Crystal record: MgCo2O3 (Immm)

The starting structure is that of MgCu2O3 (Pmmn), with Cu replaced by Co.

VASP relaxed the atoms and the lattice in PBE+U, with PBE PAW potentials (O, Mg, Co), a 520 eV cutoff, Gaussian smearing of 0.05 eV, U = 3.32 eV on Co d and 5×5×5 k-points along the computed cell's own vectors. r2SCAN was run once at that geometry, with no U, from the same starting spins. The spins are collinear and spin–orbit coupling is left out, so no moment has an orbital part. An atom's moment is the part within a sphere round it, so the atoms' moments needn't add up to the cell's. In a test, such moments on V to Ni lay typically 0.2 to 0.4 μB from measured ordered moments. In a test, a search of spin orders like the one below ended with antiparallel spins for three in four known antiferromagnets, and with parallel ones for seven in eight ferromagnets.

Computing times, on virtual CPUs of a shared Intel Xeon server
Method | k-points | Work | Runs | Total CPU time
PBE+U (VASP) | 5×5×5 | 1 cell of 24 atoms, relaxed | 11 | 3.3 h
r2SCAN (VASP) | 5×5×5 | 1 cell of 24 atoms, fixed geometry | 1 | 1.8 h
A total includes any relaxation, mostly from another method's geometry, and further runs for band edges, spin states, other properties or references, whose cells and meshes can differ.

The PBE+U formation energy is against the pure elements, each relaxed by the same method but with no U on Co. It includes the fitted corrections of Wang et al. (2021) that the Materials Project uses: −0.687 eV for each O and −1.638 eV for each Co. In a test on known compounds, such values lay typically 0.05 eV per atom from measured enthalpies, and over 0.18 in one case of ten. It doesn't show whether the crystal is stable against other compounds.

The crystal is orthorhombic (Immm). Its 24-atom cell in JSON:
{"lattice_angstrom": [[4.1441, 0.0, 3.0288], [4.1441, 0.0, -3.0288], [0.0, 9.0945, -3.0288]], "species": ["O", "O", "O", "O", "O", "O", "O", "O", "O", "O", "O", "O", "Mg", "Mg", "Mg", "Mg", "Co", "Co", "Co", "Co", "Co", "Co", "Co", "Co"], "fractional": [[0.5448, 0.9552, 0.3396], [0.7052, 0.7948, 0.6604], [0.4552, 0.5448, 0.1604], [0.375, 0.125, 0.0], [0.625, 0.375, 0.5], [0.7948, 0.2052, 0.8396], [0.0448, 0.4552, 0.3396], [0.2052, 0.2948, 0.6604], [0.9552, 0.0448, 0.1604], [0.875, 0.625, 0.0], [0.125, 0.875, 0.5], [0.2948, 0.7052, 0.8396], [0.875, 0.625, 0.5], [0.125, 0.875, 0.0], [0.375, 0.125, 0.5], [0.625, 0.375, 0.0], [0.0384, 0.4616, 0.8268], [0.7116, 0.7884, 0.1732], [0.4616, 0.5384, 0.6732], [0.2884, 0.7116, 0.3268], [0.5384, 0.9616, 0.8268], [0.2116, 0.2884, 0.1732], [0.9616, 0.0384, 0.6732], [0.7884, 0.2116, 0.3268]]}

Spin moments in μB, in the same order of atoms:
PBE+U: 0.00 0.00 0.00 0.00 0.00 0.00 0.00 0.00 0.00 0.00 0.00 0.00 0.00 0.00 0.00 0.00 2.64 −2.64 2.64 2.64 −2.64 2.64 −2.64 −2.64
r2SCAN: 0.00 0.00 0.00 0.00 0.00 0.00 0.00 0.00 0.00 0.00 0.00 0.00 0.00 0.00 0.00 0.00 2.59 −2.59 2.59 2.59 −2.59 2.59 −2.59 −2.59

Property | Method and value
Net spin moment of the 24-atom cell | PBE+U gives 0.00 μB, r2SCAN gives 0.00 μB
Formation energy | PBE+U gives −1.660 eV/atom
Volume | PBE+U gives 9.51 Å³ per atom

In PBE+U the state given has antiparallel spins that cancel, and a gap at the computed k-points. Its spins started with sizes of 4 μB on Co. The cell was doubled to hold this order. The crystal was first relaxed from a start with parallel spins, and two other patterns of signs were then tried at that geometry. The lower lay 13 meV per atom of Co below the first state, so it was relaxed in its turn and is the one given. The first had parallel spins, with a net moment of 24.00 μB for this cell. An order that wasn't tried may lie lower. The relaxation kept the symmetry of the atoms and their starting spins. Any distortions of under 0.02 Å were then averaged out. The crystal started in the space group Pmmn and ended in Immm. That change may belong to this one state at 0 K, and need not be seen in a sample.